Relaxed structures: InGaSb2

In InGaSb2, one Ga atom in 7 was replaced by Mg or Zn. All runs used one cell of 28 atoms, in which the atoms and the lattice relaxed.

Mg substituting for Ga in InGaSb2 (R3m), 1 in 7, relaxed in PBEsol (VASP):
{"group": "R3", "cell": {"a": 11.82, "c": 22.02}, "sites": [["Ga", "9b", 0.0418, 0.8066, 0.6688], ["Ga", "9b", 0.145, 0.4311, 0.9999], ["In", "3a", 0, 0, 0.4989], ["In", "9b", 0.0493, 0.8064, 0.165], ["In", "9b", 0.1429, 0.4296, 0.4978], ["Mg", "3a", 0, 0, 0.003], ["Sb", "3a", 0, 0, 0.3706], ["Sb", "3a", 0, 0, 0.8774], ["Sb", "9b", 0.0501, 0.8118, 0.5482], ["Sb", "9b", 0.0505, 0.8018, 0.0379], ["Sb", "9b", 0.1383, 0.4287, 0.3701], ["Sb", "9b", 0.1443, 0.4297, 0.8791]]}

Zn substituting for Ga in InGaSb2 (R3m), 1 in 7, relaxed in PBEsol (VASP):
{"group": "R3", "cell": {"a": 11.749, "c": 21.967}, "sites": [["Ga", "9b", 0.0503, 0.2391, 0.666], ["Ga", "9b", 0.14, 0.7126, 0.9986], ["In", "3a", 0, 0, 0.5011], ["In", "9b", 0.0459, 0.2348, 0.1683], ["In", "9b", 0.1412, 0.7147, 0.5025], ["Sb", "3a", 0, 0, 0.1175], ["Sb", "3a", 0, 0, 0.6293], ["Sb", "9b", 0.046, 0.2383, 0.2963], ["Sb", "9b", 0.0475, 0.2374, 0.7868], ["Sb", "9b", 0.1436, 0.7161, 0.1193], ["Sb", "9b", 0.1453, 0.7138, 0.63], ["Zn", "3a", 0, 0, 0.9986]]}
